Crystal record: Mn6AlSnC2 (P4/mmm)

Mn6AlSnC2 was built from Mn6GaSnC2 (P4/mmm; itself made from Mn3SnC by substitution) by replacing Ga by Al.

How was it computed?
Structure relaxed by PBEsol in the program VASP. Also run on that structure: rSCAN (VASP). Relaxed separately: the machine-learned potential SevenNet-0.

Computing times, on virtual CPUs of a shared server
Method | k-points | One run
PBEsol (VASP) | 6×6×8 | 2.8 min on 12 CPUs
rSCAN (VASP) | 6×6×8 | 12 min on 4 CPUs
SevenNet-0 | n/a | under 1 s on 1 CPU
One run is the wall time to compute the 10-atom cell from scratch, at fixed geometry with those k-points, plus any analysis of its bands, orbitals and charges, which differs between methods.

The density of states is a broadened average over interpolated bands, and can be 20% or more from the value at the Fermi level itself. The formation energy's elemental references include diamond-cubic C and antiferromagnetic fcc Mn. The spins were started parallel, and another order may lie lower.

What does the calculation predict?
Method | Formation energy (eV/atom) | Spin moment per atom (μB) | Volume per atom (Å³) | Density of states at E_F (states/eV per atom)
PBEsol | −0.185 | 0.69 | 10.99 | 0.75
SevenNet-0 | −0.164 | n/a | 11.41 | n/a
rSCAN | n/a | 1.58 | n/a | 0.72

It has no band gap in PBEsol, and the states at the Fermi level are mainly Mn d.

What is known of its stability?
At 0 K, SevenNet-0 finds a vibration that is very soft or unstable.

Where are the atoms?
The crystal is tetragonal (P4/mmm). Its primitive cell in extended XYZ format, in Å:
10
Lattice="5.3764 0 0 0 5.3764 0 0 0 3.8021" pbc="T T T"
C 2.688 0 1.901
C 0 2.688 1.901
Mn 2.688 0 0
Mn 4.004 4.004 1.901
Mn 4.004 1.373 1.901
Mn 0 2.688 0
Mn 1.373 1.373 1.901
Mn 1.373 4.004 1.901
Al 2.688 2.688 0
Sn 0 0 0